Relaxed structures: Fe5Co

In Fe5Co, a fraction x of the Co atoms was replaced by Ni. Every composition used one cell of 12 atoms with 2 of these sites, and the atoms and the lattice relaxed.

Fe5Co (P-1), spin-polarized, relaxed in r2SCAN:
{"group": "P-1", "cell": {"a": 2.845, "b": 4.734, "c": 5.696, "alpha": 72.2, "beta": 89.99, "gamma": 72.53}, "sites": [["Co", "1b", 0, 0, 0.5], ["Fe", "1a", 0, 0, 0], ["Fe", "2i", 0.3347, 0.3307, 0.1706], ["Fe", "2i", 0.3366, 0.3268, 0.6653]]}

Fe5Co (started in P-1), spin-polarized, relaxed in PBEsol (doubtful: it relaxed to a cell whose proportions differ from the given one's by over 8%):
{"group": "C2/m", "cell": {"a": 8.876, "b": 2.792, "c": 5.61, "beta": 108.39}, "sites": [["Co", "2c", 0, 0, 0.5], ["Fe", "2a", 0, 0, 0], ["Fe", "4i", 0.1654, 0.5, 0.8324], ["Fe", "4i", 0.1662, 0.5, 0.3334]]}

Fe5Co (P-1), spin-polarized, relaxed in HSE06:
{"group": "P-1", "cell": {"a": 2.851, "b": 4.854, "c": 5.884, "alpha": 70.72, "beta": 89.96, "gamma": 73.03}, "sites": [["Co", "1b", 0, 0, 0.5], ["Fe", "1a", 0, 0, 0], ["Fe", "2i", 0.3339, 0.3321, 0.1758], ["Fe", "2i", 0.3405, 0.3195, 0.6628]]}

Fe10CoNi (P-1), spin-polarized, relaxed in HSE06:
{"group": "P-1", "cell": {"a": 4.798, "b": 5.809, "c": 6.293, "alpha": 103.48, "beta": 110.41, "gamma": 107.53}, "sites": [["Co", "1h", 0.5, 0.5, 0.5], ["Fe", "2i", 0.0027, 0.7523, 0.003], ["Fe", "2i", 0.005, 0.0872, 0.3352], ["Fe", "2i", 0.0074, 0.5836, 0.3349], ["Fe", "2i", 0.4965, 0.1688, 0.1683], ["Fe", "2i", 0.498, 0.6647, 0.1703], ["Ni", "1f", 0.5, 0, 0.5]]}

Fe5Ni (P-1), spin-polarized, relaxed in r2SCAN:
{"group": "P-1", "cell": {"a": 2.869, "b": 4.744, "c": 5.671, "alpha": 72.62, "beta": 89.97, "gamma": 72.42}, "sites": [["Fe", "1a", 0, 0, 0], ["Fe", "2i", 0.3332, 0.3335, 0.6668], ["Fe", "2i", 0.3345, 0.331, 0.1668], ["Ni", "1b", 0, 0, 0.5]]}

Fe5Ni (P-1), spin-polarized, relaxed in PBEsol (doubtful: it relaxed to a cell whose proportions differ from the given one's by over 8%):
{"group": "P-1", "cell": {"a": 2.838, "b": 4.647, "c": 5.589, "alpha": 72.47, "beta": 89.98, "gamma": 72.24}, "sites": [["Fe", "1a", 0, 0, 0], ["Fe", "2i", 0.332, 0.3361, 0.6678], ["Fe", "2i", 0.3341, 0.332, 0.1657], ["Ni", "1b", 0, 0, 0.5]]}
